MoW2Mn6Si3 (C2/m)

MoW2Mn6Si3 was derived from WMn2Si (P4/mmm) by replacing 33.3% of the W by Mo in an ordered pattern.

Method
r2SCAN: meta-GGA DFT (our DFT code), gave the structure
HSE06: hybrid DFT (our DFT code), relaxed for itself
PBEsol: plane-wave DFT (our DFT code), relaxed for itself
PET-OMat-S: machine-learned potential, relaxed for itself

Computing times, on virtual CPUs of a shared AMD EPYC server
Method | k-points | One run
r2SCAN (our DFT code) | 7×7×5 | 84 s on 1 CPU
PBEsol (our DFT code) | 7×7×5 | 62 s on 1 CPU
SCAN (VASP) | 7×7×5 | not given
HSEsol (our DFT code) | 7×7×5 | 55 s on 6 CPUs
HSE06 (our DFT code) | 7×7×5 | 47 s on 8 CPUs
PET-OMat-S | n/a | under 1 s on 1 CPU
One run is the wall time to compute the 12-atom cell from scratch, at fixed geometry with those k-points, plus any analysis of its bands, orbitals and charges, which differs between methods.

The properties listed below are for a state with no moment on Mn. The formation energy's elemental references include antiferromagnetic fcc Mn. HSE06 tends to make a metal's bands too wide and its moments too large, so a GGA is often nearer to measurement. The density of states is a broadened average over interpolated bands, and can be 20% or more from the value at the Fermi level itself.

Structure
data_MoW2Mn6Si3
_symmetry_space_group_name_H-M 'C2/m'
_symmetry_Int_Tables_number 12
_cell_length_a 8.187
_cell_length_b 5.691
_cell_length_c 6.406
_cell_angle_alpha 90
_cell_angle_beta 106.68
_cell_angle_gamma 90
loop_
_atom_site_label
_atom_site_fract_x
_atom_site_fract_y
_atom_site_fract_z
Si1 0.1667 0 0.6666
Si2 0 0.5 0
Mn1 0.25 0.25 0
Mn2 0.0835 0.2497 0.3333
Mo1 0 0 0
W1 0.3335 0 0.3331

Properties
Property | r2SCAN | HSE06 | PBEsol | PET-OMat-S
Formation energy (eV/atom) | −0.076 | 0.526 | −0.315 | −0.262
Volume per atom (Å³) | 11.91 | 11.78 | 11.81 | 12.19
Bulk modulus (GPa) | 287 | 295 | 287 | 267
Density of states within 0.4 eV of E_F (states/eV per atom) | 0.45 | 0.14 | 0.54 | n/a
Shear modulus (GPa) | 156 | 182 | 140 | 123
Debye temperature from elasticity (K) | 568 | 609 | 538 | 508

It has no band gap in r2SCAN, and the states at the Fermi level are mainly Mn d. It has none in HSEsol or HSE06 either.

Stability
At 0 K, PBEsol finds no imaginary vibration at the zone centre.